Relaxed structures: AlP

In AlP, every Al atom was replaced by B, Sc or Ti. Each began in the structure of AlP, and the atoms and the lattice relaxed within its symmetry.

AlP (Fm-3m), relaxed in r2SCAN (our DFT code):
{"group": "Fm-3m", "cell": {"a": 5.047}, "sites": [["Al", "4a", 0, 0, 0], ["P", "4b", 0, 0, 0.5]]}

AlP (Fm-3m), relaxed in optB88-vdW (VASP):
{"group": "Fm-3m", "cell": {"a": 5.084}, "sites": [["Al", "4a", 0, 0, 0], ["P", "4b", 0, 0, 0.5]]}

BP (Fm-3m), relaxed in optB88-vdW (VASP):
{"group": "Fm-3m", "cell": {"a": 4.359}, "sites": [["B", "4a", 0, 0, 0], ["P", "4b", 0, 0, 0.5]]}

BP (Fm-3m), relaxed in rSCAN (GPAW):
{"group": "Fm-3m", "cell": {"a": 4.313}, "sites": [["B", "4a", 0, 0, 0], ["P", "4b", 0, 0, 0.5]]}

BP (Fm-3m), relaxed in HSE06 (our DFT code):
{"group": "Fm-3m", "cell": {"a": 4.297}, "sites": [["B", "4a", 0, 0, 0], ["P", "4b", 0, 0, 0.5]]}

BP (Fm-3m), relaxed in HISS (our DFT code):
{"group": "Fm-3m", "cell": {"a": 4.276}, "sites": [["B", "4a", 0, 0, 0], ["P", "4b", 0, 0, 0.5]]}

ScP (Fm-3m), relaxed in optB88-vdW (VASP):
{"group": "Fm-3m", "cell": {"a": 5.311}, "sites": [["P", "4b", 0, 0, 0.5], ["Sc", "4a", 0, 0, 0]]}

ScP (Fm-3m), relaxed in HISS (our DFT code):
{"group": "Fm-3m", "cell": {"a": 5.308}, "sites": [["P", "4b", 0, 0, 0.5], ["Sc", "4a", 0, 0, 0]]}

TiP (Fm-3m), relaxed in optB88-vdW (VASP):
{"group": "Fm-3m", "cell": {"a": 4.997}, "sites": [["P", "4b", 0, 0, 0.5], ["Ti", "4a", 0, 0, 0]]}

TiP (Fm-3m), relaxed in HISS (our DFT code):
{"group": "Fm-3m", "cell": {"a": 4.925}, "sites": [["P", "4b", 0, 0, 0.5], ["Ti", "4a", 0, 0, 0]]}

TiP (Fm-3m), held on the lattice of AlP, relaxed in r2SCAN (our DFT code):
{"group": "Fm-3m", "cell": {"a": 5.047}, "sites": [["P", "4b", 0, 0, 0.5], ["Ti", "4a", 0, 0, 0]]}

TiP (Fm-3m), held on the lattice of AlP, relaxed in PBEsol (GPAW):
{"group": "Fm-3m", "cell": {"a": 5.038}, "sites": [["P", "4b", 0, 0, 0.5], ["Ti", "4a", 0, 0, 0]]}

TiP (Fm-3m), held on the lattice of AlP, relaxed in optB88-vdW (VASP):
{"group": "Fm-3m", "cell": {"a": 5.084}, "sites": [["P", "4b", 0, 0, 0.5], ["Ti", "4a", 0, 0, 0]]}

TiP (Fm-3m), held on the lattice of AlP, relaxed in rSCAN (GPAW):
{"group": "Fm-3m", "cell": {"a": 5.041}, "sites": [["P", "4b", 0, 0, 0.5], ["Ti", "4a", 0, 0, 0]]}

TiP (Fm-3m), held on the lattice of AlP, relaxed in HSE06 (our DFT code):
{"group": "Fm-3m", "cell": {"a": 5.033}, "sites": [["P", "4b", 0, 0, 0.5], ["Ti", "4a", 0, 0, 0]]}

TiP (Fm-3m), held on the lattice of AlP, relaxed in HISS (our DFT code):
{"group": "Fm-3m", "cell": {"a": 5.015}, "sites": [["P", "4b", 0, 0, 0.5], ["Ti", "4a", 0, 0, 0]]}

TiP (Fm-3m), held on the lattice of AlP, relaxed in LDA (CP2K):
{"group": "Fm-3m", "cell": {"a": 5.003}, "sites": [["P", "4b", 0, 0, 0.5], ["Ti", "4a", 0, 0, 0]]}
